Crystal record: ZrHfCrSe (Pmma)

This crystal was derived from ZrTi2S (Cmcm) by replacing Ti by Hf, then replacing S by Se, then making a 2 + 2 superlattice of Hf and Cr (010) planes (on the ordered crystal's own axes).

Structure relaxed by r2SCAN in our DFT code. Relaxed separately: the hybrid HSE06 (our DFT code) and PBEsol (our DFT code).

Computing times, on virtual CPUs of a shared AMD EPYC server
Method | k-points | One run
r2SCAN (our DFT code) | 9×4×3 | 2.6 min on 2 CPUs
r2SCAN (VASP) | 9×4×3 | not given
PBEsol (our DFT code) | 9×4×3 | 82 s on 2 CPUs
HSE06 (our DFT code) | 9×4×3 | 2 min on 16 CPUs
PBEsol+DMFT (w2dynamics) | 10×4×4 | not given
One run is the wall time to compute the 16-atom cell from scratch, at fixed geometry with those k-points, plus any analysis of its bands, orbitals and charges, which differs between methods. DMFT's k-points and times are for primitive cells, which can have fewer atoms, and one run covers its bands and all the iterations of its loop.

r2SCAN tends to overstate a metal's moments. HSE06 tends to make a metal's bands too wide and its moments too large, so a GGA is often nearer to measurement. The density of states is a broadened average over interpolated bands, and can be 20% or more from the value at the Fermi level itself. Bulk ZrHfCrSe (2 + 2 superlattice) was computed with parallel spins. At its relaxed geometry under PBEsol, the lower of two antiparallel starts ends within 15 meV per magnetic atom, so the true order is left open. That test may not hold for r2SCAN, which finds much larger moments.

data_ZrHfCrSe
_symmetry_space_group_name_H-M 'Pmma'
_symmetry_Int_Tables_number 51
_cell_length_a 8.646
_cell_length_b 3.511
_cell_length_c 10.023
_cell_angle_alpha 90
_cell_angle_beta 90
_cell_angle_gamma 90
loop_
_atom_site_label
_atom_site_fract_x
_atom_site_fract_y
_atom_site_fract_z
Se1 0.25 0.5 0.7189
Se2 0.25 0 0.225
Cr1 0.0327 0 0.6336
Hf1 0.039 0.5 0.1411
Zr1 0.75 0 0.0649
Zr2 0.25 0.5 0.4439

Property | Method and value
Formation energy (eV/atom) | r2SCAN gives −0.435, HSE06 gives −0.464, PBEsol gives −0.338
Spin moment per atom (μB) | r2SCAN gives 0.73, HSE06 gives 0.82, PBEsol gives 0.51
Volume per atom (Å³) | r2SCAN gives 19.02, HSE06 gives 19.41, PBEsol gives 17.71
Density of states within 0.4 eV of E_F (states/eV per atom) | r2SCAN gives 0.61, HSE06 gives 0.47, PBEsol gives 0.88

It has no band gap in r2SCAN, and the states at the Fermi level are mainly Hf d, Zr d and Cr d. It has none in HSE06 either. Dynamical mean-field theory (PBEsol+DMFT in w2dynamics; U = 4.5 eV and J = 0.7 eV on Cr d; a static U of 3 eV on Se p) describes the paramagnet at 600 K. Such results depend on U and J, and some true Mott insulators stay metals. The paramagnet is a bad metal, in which d electrons of Cr scatter too strongly to form quasiparticles, so it has no mass enhancement. It has unscreened d moments of up to 3.8 μB.

At 0 K, the machine-learned potential MACE-MPA-0 finds it unstable, with imaginary vibration at the zone centre (down to 29i cm⁻¹).